Relaxed structures: TiCr2

A uniaxial stress strained TiCr2 along [111]. Positive strain is tensile. The atoms and the rest of the lattice relaxed, so that the only stress is the imposed one.

TiCr2 (Fd-3m), -0.5% uniaxial strain along [111], relaxed in r2SCAN (our DFT code):
{"group": "R-3m", "cell": {"a": 4.832, "c": 11.759}, "sites": [["Cr", "3a", 0, 0, 0], ["Cr", "9d", 0, 0.5, 0.5], ["Ti", "6c", 0, 0, 0.375]]}

TiCr2 (Fd-3m), -0.5% uniaxial strain along [111], relaxed in PBEsol (our DFT code):
{"group": "R-3m", "cell": {"a": 4.801, "c": 11.683}, "sites": [["Cr", "3b", 0, 0, 0.5], ["Cr", "9e", 0, 0.5, 0], ["Ti", "6c", 0, 0, 0.125]]}

TiCr2 (Fd-3m), -0.5% uniaxial strain along [111], relaxed in LDA (GPAW):
{"group": "R-3m", "cell": {"a": 4.754, "c": 11.567}, "sites": [["Cr", "3a", 0, 0, 0], ["Cr", "9d", 0, 0.5, 0.5], ["Ti", "6c", 0, 0, 0.375]]}

TiCr2 (Fd-3m), -0.5% uniaxial strain along [111], relaxed in HSE06 (our DFT code):
{"group": "R-3m", "cell": {"a": 4.8, "c": 11.68}, "sites": [["Cr", "3b", 0, 0, 0.5], ["Cr", "9e", 0, 0.5, 0], ["Ti", "6c", 0, 0, 0.125]]}

TiCr2 (Fd-3m), +0.5% uniaxial strain along [111], relaxed in r2SCAN (our DFT code):
{"group": "R-3m", "cell": {"a": 4.817, "c": 11.877}, "sites": [["Cr", "3a", 0, 0, 0], ["Cr", "9d", 0, 0.5, 0.5], ["Ti", "6c", 0, 0, 0.375]]}

TiCr2 (Fd-3m), +0.5% uniaxial strain along [111], relaxed in PBEsol (our DFT code):
{"group": "R-3m", "cell": {"a": 4.785, "c": 11.8}, "sites": [["Cr", "3b", 0, 0, 0.5], ["Cr", "9e", 0, 0.5, 0], ["Ti", "6c", 0, 0, 0.125]]}

TiCr2 (Fd-3m), +0.5% uniaxial strain along [111], relaxed in LDA (GPAW):
{"group": "R-3m", "cell": {"a": 4.738, "c": 11.683}, "sites": [["Cr", "3b", 0, 0, 0.5], ["Cr", "9e", 0, 0.5, 0], ["Ti", "6c", 0, 0, 0.125]]}

TiCr2 (Fd-3m), +0.5% uniaxial strain along [111], relaxed in HSE06 (our DFT code):
{"group": "R-3m", "cell": {"a": 4.785, "c": 11.798}, "sites": [["Cr", "3a", 0, 0, 0], ["Cr", "9d", 0, 0.5, 0.5], ["Ti", "6c", 0, 0, 0.375]]}

TiCr2 (Fd-3m), +1% uniaxial strain along [111], relaxed in r2SCAN (our DFT code):
{"group": "R-3m", "cell": {"a": 4.809, "c": 11.936}, "sites": [["Cr", "3b", 0, 0, 0.5], ["Cr", "9e", 0, 0.5, 0], ["Ti", "6c", 0, 0, 0.125]]}

TiCr2 (Fd-3m), +1% uniaxial strain along [111], relaxed in PBEsol (our DFT code):
{"group": "R-3m", "cell": {"a": 4.778, "c": 11.859}, "sites": [["Cr", "3b", 0, 0, 0.5], ["Cr", "9e", 0, 0.5, 0], ["Ti", "6c", 0, 0, 0.1249]]}

TiCr2 (Fd-3m), +1% uniaxial strain along [111], relaxed in LDA (GPAW):
{"group": "R-3m", "cell": {"a": 4.73, "c": 11.741}, "sites": [["Cr", "3b", 0, 0, 0.5], ["Cr", "9e", 0, 0.5, 0], ["Ti", "6c", 0, 0, 0.1249]]}

TiCr2 (Fd-3m), +1% uniaxial strain along [111], relaxed in HSE06 (our DFT code):
{"group": "R-3m", "cell": {"a": 4.778, "c": 11.856}, "sites": [["Cr", "3a", 0, 0, 0], ["Cr", "9d", 0, 0.5, 0.5], ["Ti", "6c", 0, 0, 0.3751]]}

TiCr2 (Fd-3m), +1% uniaxial strain along [111], other dimensions held, relaxed in r2SCAN (our DFT code):
{"group": "R-3m", "cell": {"a": 4.825, "c": 11.936}, "sites": [["Cr", "3b", 0, 0, 0.5], ["Cr", "9e", 0, 0.5, 0], ["Ti", "6c", 0, 0, 0.125]]}

TiCr2 (Fd-3m), +1% uniaxial strain along [111], other dimensions held, relaxed in PBEsol (our DFT code):
{"group": "R-3m", "cell": {"a": 4.793, "c": 11.859}, "sites": [["Cr", "3a", 0, 0, 0], ["Cr", "9d", 0, 0.5, 0.5], ["Ti", "6c", 0, 0, 0.375]]}

TiCr2 (Fd-3m), +1% uniaxial strain along [111], other dimensions held, relaxed in LDA (GPAW):
{"group": "R-3m", "cell": {"a": 4.746, "c": 11.741}, "sites": [["Cr", "3b", 0, 0, 0.5], ["Cr", "9e", 0, 0.5, 0], ["Ti", "6c", 0, 0, 0.125]]}

TiCr2 (Fd-3m), +1% uniaxial strain along [111], other dimensions held, relaxed in HSE06 (our DFT code):
{"group": "R-3m", "cell": {"a": 4.792, "c": 11.856}, "sites": [["Cr", "3b", 0, 0, 0.5], ["Cr", "9e", 0, 0.5, 0], ["Ti", "6c", 0, 0, 0.1249]]}
